Relaxed structures: HfZrN2

Superlattices of HfZrN2 and HfZrC2 were built with (100) interfaces. Each has n planes of N and then n of C, and n was varied. Indices refer to the conventional cell of the ordered crystal (C2/m). On the cubic axes of the simpler crystal in which Zr and Hf aren't told apart, (100) is of the type {111}. Each stands free: its atoms and lattice relaxed, so the two kinds of layer share one in-plane lattice. The two pure crystals are given unstrained, in the same structure.

HfZrCN (C2/m), 1 + 1 superlattice, relaxed in PBEsol (Quantum ESPRESSO):
{"group": "C2/m", "cell": {"a": 10.753, "b": 3.241, "c": 5.618, "beta": 100.04}, "sites": [["C", "2a", 0, 0, 0], ["C", "2d", 0, 0.5, 0.5], ["Hf", "4i", 0.1237, 0.5, 0.8746], ["N", "4i", 0.2484, 0, 0.7571], ["Zr", "4i", 0.1239, 0, 0.3748]]}

HfZrC2 (C2/m), relaxed in PBEsol (Quantum ESPRESSO):
{"group": "C2/m", "cell": {"a": 10.879, "b": 3.28, "c": 5.681, "beta": 100.03}, "sites": [["C", "2a", 0, 0, 0], ["C", "2d", 0, 0.5, 0.5], ["C", "4i", 0.2492, 0, 0.7531], ["Hf", "4i", 0.1247, 0.5, 0.8752], ["Zr", "4i", 0.1253, 0, 0.3748]]}
